Crystal record: VMo3N2 (C2/m)

VMo3N2 was modelled from WMo3N2 (C2/m; itself made from Mo2N by substitution) by replacing W by V.

Method
VASP relaxed the cell in LDA, with PBE PAW potentials (N, V_sv, Mo_sv), a 520 eV cutoff, Gaussian smearing of 0.1 eV. A copy was also relaxed with the machine-learned potential PET-OMat-S.

Computing times, on virtual CPUs of a shared server
Method | k-points | One run
LDA (VASP) | 8×8×4 | 2.8 min on 6 CPUs
PET-OMat-S | n/a | under 1 s on 1 CPU
One run is the wall time to compute the 12-atom cell from scratch, at fixed geometry with those k-points, plus any analysis of its bands, orbitals and charges, which differs between methods.

The density of states is a broadened average over interpolated bands, and can be 20% or more from the value at the Fermi level itself.

Properties
Property | Method and value
Formation energy (eV/atom) | LDA gives −0.743, PET-OMat-S gives −0.451
Volume per atom (Å³) | LDA gives 11.27, PET-OMat-S gives 11.88
Bulk modulus (GPa) | PET-OMat-S gives 273
Density of states within 0.4 eV of E_F (states/eV per atom) | LDA gives 0.57

It has no band gap in LDA, and the states at the Fermi level are mainly Mo d and V d.

Stability
At 0 K, PET-OMat-S finds no imaginary vibration in a supercell of 48 atoms.

Structure
data_VMo3N2
_symmetry_space_group_name_H-M 'C2/m'
_symmetry_Int_Tables_number 12
_cell_length_a 8.905
_cell_length_b 4.171
_cell_length_c 8.201
_cell_angle_alpha 90
_cell_angle_beta 117.38
_cell_angle_gamma 90
loop_
_atom_site_label
_atom_site_fract_x
_atom_site_fract_y
_atom_site_fract_z
N1 0.1315 0 0.6987
N2 0.1288 0 0.1828
Mo1 0.6064 0 0.1752
Mo2 0.3902 0 0.3171
Mo3 0.1294 0 0.44
V1 0.8791 0 0.0643